Computed properties of AsAlO3 (R3m)

This crystal was derived from BiRuO3 (R3m; itself made from BiFeO3 by substitution) by replacing Ru by Al, then replacing Bi by As.

How was it computed?
We optimised the atoms and lattice with plane-wave PBE in GPAW, keeping the symmetry. We then ran G0W0@PBE (ABINIT) and r2SCAN (VASP) on the result. For comparison we relaxed it with the machine-learned potential SevenNet-l3i5+D3(BJ).

Computing times, on virtual CPUs of a shared server
Method | k-points | One run
PBE (GPAW) | 6×6×6 | 32 s on 2 CPUs
r2SCAN (VASP) | 6×6×6 | not given
HSE06@PBE (GPAW) | 4×4×4 | 36 s on 2 CPUs
G0W0@PBE (ABINIT) | 3×3×3 | not given
SevenNet-l3i5+D3(BJ) | n/a | under 1 s on 1 CPU
One run is the wall time to compute the 5-atom cell from scratch, at fixed geometry with those k-points, plus any analysis of its bands, orbitals and charges, which differs between methods.

A machine-learned potential finds that this structure, once disturbed, distorts and gains at least 11 meV per atom. The G0W0@PBE k-mesh misses a band edge, which was reached by a step of 0.45 eV along the PBE bands.

Where are the atoms?
Trigonal, R3m (No. 160, hexagonal axes), with a = 5.362 Å, c = 7.034 Å
O 9b (0.3114, 0.1557, 0.263)
Al 3a (0, 0, 0.052)
As 3a (0, 0, 0.430)

Al has 6 O at 1.86 to 2.08 Å; As has 3 O at 1.86 Å.

What does the calculation predict?
Property | Method and value
Band gap (eV) | PBE gives 3.79, G0W0@PBE gives 5.51, r2SCAN gives 4.24
Formation energy (eV/atom) | PBE gives −1.965, SevenNet-l3i5+D3(BJ) gives −2.074
Volume per atom (Å³) | PBE gives 11.68, SevenNet-l3i5+D3(BJ) gives 11.29
Bulk modulus (GPa) | PBE gives 102, SevenNet-l3i5+D3(BJ) gives 117
Harmonic-mean electron mass (m_e) | PBE gives 0.743, r2SCAN gives 0.722
Harmonic-mean hole mass (m_e) | PBE gives 1.45, r2SCAN gives 1.45

In PBE the gap is indirect; the valence edge is mainly O p; the conduction edge is mainly As p and O p.

What is known of its stability?
At 0 K, PBE finds no imaginary vibration at the zone centre.